Relaxed structures: CuWO4

In CuWO4, one W atom in 4 was replaced by Se, Y or Ir. All runs used one cell of 24 atoms, in which the atoms and the lattice relaxed.

CuWO4 (P-1), spin-polarized, not the ground state, relaxed in r2SCAN0:
{"group": "P-1", "cell": {"a": 4.706, "b": 4.846, "c": 5.825, "alpha": 88.32, "beta": 82.39, "gamma": 87.27}, "sites": [["Cu", "2i", 0.0049, 0.2452, 0.3414], ["O", "2i", 0.235, 0.9017, 0.3792], ["O", "2i", 0.2507, 0.4271, 0.6487], ["O", "2i", 0.2853, 0.9486, 0.9088], ["O", "2i", 0.2866, 0.4298, 0.1194], ["W", "2i", 0.4781, 0.2551, 0.8265]]}

Se substituting for W in CuWO4 (P-1), 1 in 4, spin-polarized, not the ground state, relaxed in r2SCAN:
24
Lattice="-4.4203 4.7781 0.0668 4.9184 4.8511 -0.0134 3.9919 -0.1386 -5.8087" pbc="T T T"
O 7.607 5.029 -5.351
O 3.009 4.898 -5.271
O 5.733 6.76 -5.16
O 5.468 2.011 -5.147
W 2.017 3.445 -4.772
W 6.619 3.527 -4.813
Cu 4.487 5.932 -3.783
O 3.467 7.536 -3.771
O 3.214 2.651 -3.736
Cu -0.052 5.926 -3.711
O 0.895 4.246 -3.575
O 5.53 4.309 -3.564
O -1.088 5.163 -2.202
O 1.03 2.006 -2.072
O 3.526 5.238 -2.135
Cu -0.067 3.542 -1.959
O 1.395 6.779 -1.978
Cu 4.708 3.621 -1.815
W -2.174 5.995 -0.983
Se 2.503 6.02 -0.914
O -1.295 2.644 -0.685
O 1.528 4.595 -0.575
O -1.003 7.479 -0.615
O -3.175 4.535 -0.476

Se substituting for W in CuWO4 (P-1), 1 in 4, spin-polarized, not the ground state, relaxed in PBEsol:
24
Lattice="-4.3961 4.7841 0.0801 4.8918 4.8573 -0.0092 3.9761 -0.1495 -5.8008" pbc="T T T"
O 3.004 4.909 -5.252
O 7.579 5.027 -5.34
O 5.443 1.996 -5.137
O 5.699 6.759 -5.139
W 2.009 3.444 -4.766
W 6.584 3.521 -4.807
Cu 4.48 5.943 -3.758
O 3.211 2.645 -3.726
Cu -0.031 5.936 -3.671
O 3.461 7.535 -3.745
O 0.89 4.245 -3.556
O 5.498 4.308 -3.548
O -1.075 5.165 -2.188
O 1.017 2.003 -2.064
O 3.5 5.225 -2.15
Cu -0.065 3.541 -1.952
O 1.364 6.783 -1.982
Cu 4.684 3.625 -1.821
W -2.152 6 -0.956
Se 2.488 6.022 -0.897
O -1.279 2.663 -0.677
O 1.505 4.582 -0.565
O -0.991 7.497 -0.598
O -3.164 4.529 -0.463

Se substituting for W in CuWO4 (P-1), 1 in 4, spin-polarized, not the ground state, relaxed in r2SCAN0:
24
Lattice="-4.4069 4.745 0.0683 4.9022 4.8167 -0.0515 4.004 -0.1176 -5.7836" pbc="T T T"
O 7.585 5.02 -5.369
O 3.015 4.873 -5.255
O 5.753 6.723 -5.193
O 5.476 2.022 -5.148
W 2.029 3.433 -4.752
W 6.612 3.524 -4.821
Cu 4.466 5.894 -3.819
O 3.466 7.515 -3.793
O 3.215 2.655 -3.726
Cu -0.037 5.891 -3.713
O 0.91 4.216 -3.577
O 5.526 4.291 -3.595
O -1.076 5.138 -2.187
O 1.04 1.983 -2.078
O 3.527 5.225 -2.123
O 1.414 6.738 -1.979
Cu -0.042 3.532 -1.928
Cu 4.699 3.604 -1.822
W -2.164 5.954 -0.994
Se 2.509 5.985 -0.939
O -1.303 2.604 -0.68
O 1.537 4.579 -0.605
O -1.013 7.423 -0.631
O -3.153 4.508 -0.476

Se substituting for W in CuWO4 (P-1), 1 in 4, spin-polarized, not the ground state, relaxed in HSE06:
24
Lattice="-4.4496 4.745 0.0236 5.0009 4.8627 0.055 3.9697 -0.1303 -5.8073" pbc="T T T"
O 2.975 4.865 -5.291
O 7.626 5.037 -5.325
O 5.498 2.028 -5.109
O 5.789 6.757 -5.124
W 1.99 3.426 -4.794
W 6.65 3.539 -4.785
O 3.178 2.636 -3.775
Cu 4.511 5.925 -3.757
O 3.468 7.527 -3.8
Cu -0.076 5.9 -3.735
O 0.87 4.21 -3.592
O 5.568 4.305 -3.532
O -1.097 5.155 -2.206
O 3.597 5.263 -2.065
O 1.061 2.009 -2.028
Cu -0.082 3.523 -1.969
O 1.472 6.78 -1.915
Cu 4.784 3.64 -1.736
W -2.182 5.976 -0.99
Se 2.564 6.024 -0.863
O -1.329 2.613 -0.707
O -1.004 7.447 -0.629
O -3.177 4.525 -0.487
O 1.594 4.615 -0.529

Y substituting for W in CuWO4 (P-1), 1 in 4, spin-polarized, not the ground state, relaxed in r2SCAN:
24
Lattice="-4.4867 4.9862 0.0746 4.9116 4.9947 0.1654 3.9189 -0.2776 -5.7562" pbc="T T T"
O 2.855 5.019 -5.081
O 5.445 1.833 -5.01
O 7.743 4.982 -4.851
W 1.963 3.478 -4.691
W 6.679 3.559 -4.749
O 5.598 6.975 -4.737
O 3.112 2.628 -3.64
Cu -0.209 6.036 -3.588
Cu 4.519 6.057 -3.562
O 3.29 7.471 -3.547
O 0.825 4.383 -3.422
O 5.546 4.397 -3.386
O 0.809 7.046 -2.287
O 3.646 5.184 -2.217
Cu 4.461 3.596 -2.086
O -1.186 5.362 -2.033
O 0.994 2.085 -1.927
Cu -0.068 3.735 -1.842
Y 2.357 6.379 -0.967
W -2.345 6.213 -0.801
O -1.231 3.01 -0.543
O -0.987 7.808 -0.545
O -3.261 4.714 -0.428
O 1.571 4.489 -0.256

Y substituting for W in CuWO4 (P-1), 1 in 4, spin-polarized, not the ground state, relaxed in PBEsol (doubtful):
24
Lattice="-4.4299 4.9533 0.1093 5.0003 5.0967 0.2965 3.8691 -0.3161 -5.7493" pbc="T T T"
O 2.865 4.984 -5.019
O 5.445 1.842 -4.943
O 7.71 4.981 -4.881
W 6.639 3.59 -4.661
W 1.96 3.423 -4.64
O 5.708 7.041 -4.578
O 3.13 2.608 -3.579
Cu 4.575 6.104 -3.454
O 3.352 7.493 -3.464
Cu -0.055 6.051 -3.441
O 0.848 4.323 -3.344
O 5.588 4.462 -3.267
O 3.651 5.222 -2.146
O 0.945 7.098 -2.111
Cu 4.486 3.646 -1.983
O -1.086 5.328 -1.958
O 1 2.127 -1.855
Cu -0.033 3.714 -1.792
Y 2.501 6.439 -0.801
W -2.235 6.22 -0.7
O -1.174 3.006 -0.523
O -0.934 7.812 -0.462
O -3.185 4.731 -0.345
O 1.57 4.562 -0.171

Y substituting for W in CuWO4 (P-1), 1 in 4, spin-polarized, not the ground state, relaxed in r2SCAN0:
24
Lattice="-4.4806 4.9363 0.0482 4.9054 4.9441 0.1737 3.892 -0.2646 -5.7007" pbc="T T T"
O 2.826 4.965 -5.05
O 5.429 1.814 -4.947
O 7.727 4.929 -4.76
W 1.948 3.443 -4.655
W 6.675 3.529 -4.71
O 5.564 6.903 -4.675
O 3.093 2.601 -3.621
Cu -0.215 5.99 -3.568
Cu 4.494 5.998 -3.522
O 3.277 7.388 -3.52
O 0.811 4.359 -3.412
O 5.507 4.377 -3.345
O 0.78 6.985 -2.298
O 3.632 5.154 -2.199
Cu 4.443 3.582 -2.081
O -1.187 5.329 -2.04
O 1.004 2.056 -1.903
Cu -0.083 3.693 -1.843
Y 2.311 6.334 -0.978
W -2.349 6.143 -0.816
O -0.984 7.747 -0.572
O -1.249 2.966 -0.548
O -3.247 4.657 -0.45
O 1.594 4.447 -0.231

Y substituting for W in CuWO4 (P-1), 1 in 4, spin-polarized, not the ground state, relaxed in HSE06:
24
Lattice="-4.4731 4.9131 0.0457 5.1113 5.1111 0.324 3.8758 -0.2686 -5.7348" pbc="T T T"
O 2.88 4.961 -5.033
O 7.786 5.013 -4.852
O 1.06 6.794 -4.858
W 2.001 3.436 -4.66
W 6.752 3.623 -4.676
O 5.787 7.064 -4.516
O 3.18 2.626 -3.621
Cu -0.033 6.062 -3.453
O 3.413 7.502 -3.503
O 0.856 4.357 -3.401
Cu 4.648 6.139 -3.424
O 5.649 4.507 -3.24
O 0.956 7.084 -2.179
O 3.726 5.278 -2.134
Cu 4.544 3.693 -2.007
O -1.081 5.379 -1.985
O 1.063 2.104 -1.84
Cu -0.039 3.708 -1.815
W -2.269 6.178 -0.752
Y 2.496 6.45 -0.777
O -1.246 2.953 -0.547
O -0.901 7.812 -0.531
O -3.181 4.698 -0.403
O 1.647 4.56 -0.128

Ir substituting for W in CuWO4 (P-1), 1 in 4, spin-polarized, not the ground state, relaxed in r2SCAN:
24
Lattice="-4.4143 4.8821 0.0765 4.8664 4.9175 -0.0349 3.9891 -0.1525 -5.8186" pbc="T T T"
O 7.59 5.03 -5.333
O 2.989 5.02 -5.244
O 5.467 1.98 -5.147
O 5.663 6.904 -5.141
W 2.04 3.525 -4.791
W 6.624 3.524 -4.83
Cu 4.482 6.02 -3.794
O 3.212 2.693 -3.747
Cu -0.059 6.022 -3.701
O 3.424 7.631 -3.722
O 0.894 4.327 -3.581
O 5.513 4.356 -3.629
O -1.08 5.298 -2.166
O 3.524 5.273 -2.242
O 1.007 2.036 -2.07
Cu 4.597 3.659 -1.957
O 1.257 6.939 -2.049
Cu -0.036 3.65 -1.946
W -2.213 6.107 -0.96
Ir 2.456 6.113 -0.904
O -1.264 2.818 -0.668
O 1.431 4.562 -0.586
O -1.038 7.648 -0.624
O -3.185 4.63 -0.492

Ir substituting for W in CuWO4 (P-1), 1 in 4, spin-polarized, not the ground state, relaxed in PBEsol (doubtful):
24
Lattice="-4.3946 4.8538 0.1316 4.805 4.8542 -0.127 4.0465 -0.1485 -5.8704" pbc="T T T"
O 7.607 4.999 -5.453
O 5.478 1.964 -5.261
O 3.031 4.989 -5.287
O 5.641 6.825 -5.288
W 6.585 3.505 -4.923
W 2.01 3.516 -4.802
Cu 4.449 5.976 -3.896
O 3.221 2.682 -3.79
Cu -0.071 5.986 -3.769
O 3.418 7.584 -3.75
O 5.493 4.335 -3.711
O 0.927 4.323 -3.591
O 3.518 5.214 -2.29
O -1.043 5.238 -2.166
O 1.028 1.989 -2.119
O 1.245 6.865 -2.132
Cu 4.617 3.607 -1.954
Cu 0.016 3.611 -1.874
W -2.144 6.052 -0.955
Ir 2.449 6.069 -1.001
O -1.207 2.723 -0.649
O 1.399 4.533 -0.639
O -1.031 7.59 -0.608
O -3.157 4.54 -0.483
